Crystal record: BaNa2SnS2Se2 (C2)

BaNa2SnS2Se2 was modelled from BaAg2SnS2Se2 (C2) by replacing Ag by Na.

We optimised the atoms and lattice with plane-wave PBEsol in our DFT code, keeping the symmetry. We then ran the hybrid HSE06 (VASP) on the result. For comparison we relaxed it with the machine-learned potential PET-OMAD-S and r2SCAN (our DFT code).

Computing times, on virtual CPUs of a shared AMD EPYC server
Method | k-points | One run
PBEsol (our DFT code) | 7×7×7 | 3.3 min on 1 CPU
r2SCAN (our DFT code) | 7×7×7 | 2 min on 1 CPU
HSE06 (VASP) | 4×4×4 | not given
PET-OMAD-S | n/a | under 1 s on 1 CPU
One run is the wall time to compute the 8-atom cell from scratch, at fixed geometry with those k-points, plus any analysis of its bands, orbitals and charges, which differs between methods.

The formation energy's elemental references include the S8 molecule.

{"space_group": "C2 (No. 5)", "abc_angstrom": [10.872, 7.423, 7.431], "angles": [90, 132.66, 90], "sites": [["S", "4c", 0.3243, 0.3067, 0.5125], ["Se", "4c", 0.3274, 0.6954, 0.1275], ["Na", "4c", 0.2504, 0.4991, 0.7362], ["Sn", "2b", 0, 0.9916, 0.5], ["Ba", "2a", 0, 0.4988, 0]]}

Property | Method and value
Band gap (eV) | PBEsol gives 2.01, HSE06 gives 3.14, r2SCAN gives 2.60
Formation energy (eV/atom) | PBEsol gives −1.155, PET-OMAD-S gives −1.138, r2SCAN gives −1.368
Volume per atom (Å³) | PBEsol gives 27.56, PET-OMAD-S gives 27.72, r2SCAN gives 28.40
Bulk modulus (GPa) | r2SCAN gives 30
Harmonic-mean electron mass (m_e) | r2SCAN gives 0.360
Harmonic-mean hole mass (m_e) | r2SCAN gives 1.17
Shear modulus (GPa) | r2SCAN gives 11
Debye temperature from elasticity (K) | r2SCAN gives 183

In PBEsol the gap is indirect; the valence edge is mainly Se p and S p.

At 0 K, PBEsol finds no imaginary vibration at the zone centre, though PET-OMAD-S finds it unstable against strain.